Relaxed structures: Pd2NiZn

One point defect at a time was put into Pd2NiZn: Zn vacancy; Ni-on-Pd antisite. The perfect cell has 32 atoms. Its lattice was held, and the atoms relaxed.

Pd2NiZn (Fm-3m), spin-polarized, relaxed in r2SCAN+rVV10:
{"group": "Fm-3m", "cell": {"a": 5.957}, "sites": [["Ni", "4a", 0, 0, 0], ["Pd", "8c", 0.25, 0.25, 0.25], ["Zn", "4b", 0, 0, 0.5]]}

A neutral Zn vacancy in Pd2NiZn (Fm-3m), 32-atom cell, spin-polarized, relaxed in r2SCAN:
{"group": "Fm-3m", "cell": {"a": 11.965}, "sites": [["Ni", "8c", 0.25, 0.25, 0.25], ["Ni", "24e", 0, 0, 0.2492], ["Pd", "32f", 0.1209, 0.1209, 0.3791], ["Pd", "32f", 0.1253, 0.1253, 0.1253], ["Zn", "4a", 0, 0, 0], ["Zn", "24d", 0, 0.25, 0.25]]}

A neutral Zn vacancy in Pd2NiZn (Fm-3m), 32-atom cell, spin-polarized, relaxed in PBEsol:
{"group": "Fm-3m", "cell": {"a": 11.886}, "sites": [["Ni", "8c", 0.25, 0.25, 0.25], ["Ni", "24e", 0, 0, 0.2485], ["Pd", "32f", 0.1206, 0.1206, 0.3794], ["Pd", "32f", 0.1256, 0.1256, 0.1256], ["Zn", "4a", 0, 0, 0], ["Zn", "24d", 0, 0.25, 0.25]]}

A neutral Zn vacancy in Pd2NiZn (Fm-3m), 32-atom cell, spin-polarized, relaxed in r2SCAN+rVV10:
{"group": "Fm-3m", "cell": {"a": 11.913}, "sites": [["Ni", "8c", 0.25, 0.25, 0.25], ["Ni", "24e", 0, 0, 0.249], ["Pd", "32f", 0.1208, 0.1208, 0.3792], ["Pd", "32f", 0.1254, 0.1254, 0.1254], ["Zn", "4a", 0, 0, 0], ["Zn", "24d", 0, 0.25, 0.25]]}

A neutral Ni-on-Pd antisite in Pd2NiZn (Fm-3m), 32-atom cell, spin-polarized, relaxed in r2SCAN:
{"group": "F-43m", "cell": {"a": 11.965}, "sites": [["Ni", "4a", 0, 0, 0], ["Ni", "16e", 0.1211, 0.1211, 0.1211], ["Ni", "16e", 0.1252, 0.1252, 0.6252], ["Pd", "4b", 0, 0, 0.5], ["Pd", "4c", 0.25, 0.25, 0.25], ["Pd", "4d", 0.25, 0.25, 0.75], ["Pd", "24f", 0, 0, 0.2495], ["Pd", "24g", 0.0007, 0.25, 0.25], ["Zn", "16e", 0.1231, 0.1231, 0.8769], ["Zn", "16e", 0.1253, 0.1253, 0.3747]]}

A neutral Ni-on-Pd antisite in Pd2NiZn (Fm-3m), 32-atom cell, spin-polarized, relaxed in PBEsol:
{"group": "F-43m", "cell": {"a": 11.886}, "sites": [["Ni", "4a", 0, 0, 0], ["Ni", "16e", 0.1212, 0.1212, 0.1212], ["Ni", "16e", 0.1251, 0.1251, 0.6251], ["Pd", "4b", 0, 0, 0.5], ["Pd", "4c", 0.25, 0.25, 0.25], ["Pd", "4d", 0.25, 0.25, 0.75], ["Pd", "24f", 0, 0, 0.2502], ["Pd", "24g", 0.0003, 0.25, 0.25], ["Zn", "16e", 0.1226, 0.1226, 0.8774], ["Zn", "16e", 0.1252, 0.1252, 0.3748]]}

A neutral Ni-on-Pd antisite in Pd2NiZn (Fm-3m), 32-atom cell, spin-polarized, relaxed in r2SCAN+rVV10:
{"group": "F-43m", "cell": {"a": 11.913}, "sites": [["Ni", "4a", 0, 0, 0], ["Ni", "16e", 0.1212, 0.1212, 0.1212], ["Ni", "16e", 0.1252, 0.1252, 0.6252], ["Pd", "4b", 0, 0, 0.5], ["Pd", "4c", 0.25, 0.25, 0.25], ["Pd", "4d", 0.25, 0.25, 0.75], ["Pd", "24f", 0, 0, 0.2497], ["Pd", "24g", 0.0006, 0.25, 0.25], ["Zn", "16e", 0.1229, 0.1229, 0.8771], ["Zn", "16e", 0.1253, 0.1253, 0.3747]]}
